Relaxed structures: MnFe3Ni4

One point defect at a time was put into MnFe3Ni4: Mn vacancy; Fe vacancy (next to 3 Fe, 1 Mn and 8 Ni). The perfect cell has 32 atoms. Its lattice was held, and the atoms relaxed.

MnFe3Ni4 (P2/m), spin-polarized, relaxed in PBEsol:
{"group": "P2/m", "cell": {"a": 4.314, "b": 2.463, "c": 8.199, "beta": 99.3}, "sites": [["Fe", "1c", 0, 0, 0.5], ["Fe", "2m", 0.2491, 0, 0.2501], ["Mn", "1d", 0.5, 0, 0], ["Ni", "1b", 0, 0.5, 0], ["Ni", "1h", 0.5, 0.5, 0.5], ["Ni", "2n", 0.2506, 0.5, 0.7497]]}

A neutral Mn vacancy in MnFe3Ni4 (P2/m), 32-atom cell, spin-polarized, relaxed in PBEsol:
{"group": "C2/m", "cell": {"a": 8.628, "b": 9.852, "c": 8.626, "beta": 110.28}, "sites": [["Fe", "2c", 0, 0, 0.5], ["Fe", "2d", 0, 0.5, 0.5], ["Fe", "4h", 0, 0.251, 0.5], ["Fe", "4i", 0.244, 0.5, 0.2398], ["Fe", "4i", 0.2453, 0.5, 0.7458], ["Fe", "8j", 0.2454, 0.2494, 0.746], ["Mn", "2a", 0, 0, 0], ["Mn", "4g", 0, 0.2702, 0], ["Ni", "8j", 0.0006, 0.3768, 0.2525], ["Ni", "8j", 0.0021, 0.126, 0.2502], ["Ni", "8j", 0.2462, 0.1247, 0.003], ["Ni", "8j", 0.2493, 0.1246, 0.5016]]}

A neutral Fe vacancy (next to 3 Fe, 1 Mn and 8 Ni) in MnFe3Ni4 (P2/m), 32-atom cell, spin-polarized, relaxed in PBEsol (doubtful):
31
Lattice="-4.314 4.9262 -0.0428 -4.314 -4.9262 -0.0428 2.9092 0 8.1205" pbc="T T T"
Mn -6.461 -2.377 -0.054
Mn -6.461 2.377 -0.054
Ni -4.286 -1.224 -0.029
Ni -4.286 1.224 -0.029
Fe -3.605 -2.477 2.014
Ni -5.744 -1.217 1.983
Ni -1.448 -1.231 1.999
Fe -3.595 0 2.021
Fe 0.719 0 2.011
Ni -5.744 1.217 1.983
Ni -1.448 1.231 1.999
Fe -3.605 2.477 2.014
Ni -2.873 -3.705 4.025
Fe -0.717 -2.472 4.031
Ni -2.86 -1.23 4.033
Fe -0.7 0 4.039
Ni -2.86 1.23 4.033
Fe -0.717 2.472 4.031
Ni -2.873 3.705 4.025
Fe -5.058 0 4.056
Fe -2.116 -2.514 6.029
Ni -4.296 -1.21 6.032
Ni 0.027 -1.244 6.049
Ni -4.296 1.21 6.032
Ni 0.027 1.244 6.049
Fe -2.116 2.514 6.029
Fe -2.126 0 6.071
Mn -3.565 0 8.05
Mn 0.825 0 7.984
Ni -1.4 -3.705 8.052
Ni -1.4 3.705 8.052
